Computed properties of W2NbC3 (P-6m2)

W2NbC3 was modelled from W2MoC3 (P-6m2; itself made from WC by substitution) by replacing Mo by Nb.

We optimised the atoms and lattice with plane-wave PBEsol in VASP, keeping the symmetry. For comparison we relaxed it with the machine-learned potential PET-OMat-S.

Computing times, on virtual CPUs of a shared server
Method | k-points | One run
PBEsol (VASP) | 16×16×5 | not given
rSCAN (GPAW) | 16×16×5 | 4.2 min on 4 CPUs
PET-OMat-S | n/a | under 1 s on 1 CPU
One run is the wall time to compute the 6-atom cell from scratch, at fixed geometry with those k-points, plus any analysis of its bands, orbitals and charges, which differs between methods.

The formation energy's elemental references include diamond-cubic C. The plasma energy is the unscreened one, from the bands' slopes on the Fermi surface, which was sampled on a fine grid of its own, and not on the k-mesh. It is not the plasmon's energy, which is shifted by transitions between bands. Among metals that have been measured, Drude fits to optical data mostly come within 10% of such values for simple and noble metals. They are up to about 40% lower for transition metals and their compounds, and lower still for strongly correlated ones. The mean over directions is a root mean square, and can be far from the value in any one direction: here the values in the basal plane and along c differ by a factor of up to 2.0. Spin-orbit coupling can matter with W: in tests on metals with 5d elements, it lowered the plasma energy by 5% typically and 17% at most. The product ρλ of resistivity and mean free path follows from the Fermi surface alone, which was sampled on a fine grid of its own, and not on the k-mesh. It assumes one mean free path λ for all electrons, and gives neither ρ nor λ by itself. The smaller it is, the less resistivity a thin film's or wire's surfaces add. As a guide to real films it is rough: among metals that have been measured, fits to resistivity against thickness match it for some, and are larger for most, at times tenfold. The mean over directions is a harmonic one, and can be far from the value in any one direction: here the values in the basal plane and along c differ by a factor of up to 2.9. Spin-orbit coupling can matter with W: in tests on W and Pt, it raised ρλ by 10 to 25%.

The crystal is hexagonal, P-6m2 (No. 187), with a = 2.936 Å, c = 8.535 Å. Its sites are C 2i (2/3, 1/3, 0.175), 1f (2/3, 1/3, 1/2); Nb 1a (0, 0, 0); W 2g (0, 0, 0.334).

At 0 K, PET-OMat-S finds no imaginary vibration in a supercell of 24 atoms.

Property | Method and value
Formation energy (eV/atom) | PBEsol gives −0.232, PET-OMat-S gives −0.202
Volume per atom (Å³) | PBEsol gives 10.62, PET-OMat-S gives 10.94
Drude plasma energy (mean over directions), in eV | PBEsol gives 3.98
Resistivity times mean free path, ρλ (mean over directions), in 10⁻¹⁶ Ω m² | PBEsol gives 14.2

It has no band gap in PBEsol, and the states at the Fermi level are mainly Nb d and W d.